Crystal record: Sc6FeAl2 (P-62m)

This crystal was modelled from Zr6FeAl2 (P-62m) by replacing Zr by Sc.

Structure relaxed by r2SCAN in the program VASP. Relaxed separately: PBEsol (VASP), the machine-learned potential MACE-MPA-0 and SOGGA (VASP).

Computing times, on virtual CPUs of a shared AMD EPYC server
Method | k-points | One run
r2SCAN (VASP) | 5×5×9 | not given
PBEsol (VASP) | 5×5×9 | not given
SOGGA (VASP) | 5×5×9 | not given
MACE-MPA-0 | n/a | under 1 s on 1 CPU
PBEsol+DMFT (w2dynamics) | 10×6×6 | 10 min on 8 CPUs
One run is the wall time to compute the 9-atom cell from scratch, at fixed geometry with those k-points, plus any analysis of its bands, orbitals and charges, which differs between methods. DMFT's k-points and times are for primitive cells, which can have fewer atoms, and one run covers its bands and all the iterations of its loop.

The properties listed below are for a state with no moment on Fe. SOGGA is a GGA for solids, which keeps the gradient expansion to second order. The density of states is a broadened average over interpolated bands, and can be 20% or more from the value at the Fermi level itself.

{"space_group": "P-62m (No. 189)", "abc_angstrom": [7.88, 7.88, 3.503], "angles": [90, 90, 120], "sites": [["Al", "2d", 0.3333, 0.6667, 0.5], ["Fe", "1a", 0, 0, 0], ["Sc", "3f", 0, 0.3904, 0], ["Sc", "3g", 0, 0.757, 0.5]]}

Property | r2SCAN | PBEsol | MACE-MPA-0 | SOGGA
Formation energy (eV/atom) | −0.206 | −0.250 | −0.256 | −0.232
Volume per atom (Å³) | 20.93 | 20.20 | 20.55 | 20.15
Bulk modulus (GPa) | n/a | n/a | 63 | n/a
Density of states at E_F (states/eV per atom) | 1.06 | 1.25 | n/a | 1.24

It has no band gap in r2SCAN, and the states at the Fermi level are mainly Sc d. Dynamical mean-field theory (PBEsol+DMFT in w2dynamics; U = 6.6 eV and J = 0.82 eV on Fe d) describes the paramagnet at 600 K. Such results depend on U and J. The paramagnet is a Fermi liquid. It has a mass enhancement of 1.0 and no large unscreened d moment.

At 0 K, MACE-MPA-0 finds it unstable, with imaginary vibration in a supercell of 36 atoms (down to 86i cm⁻¹).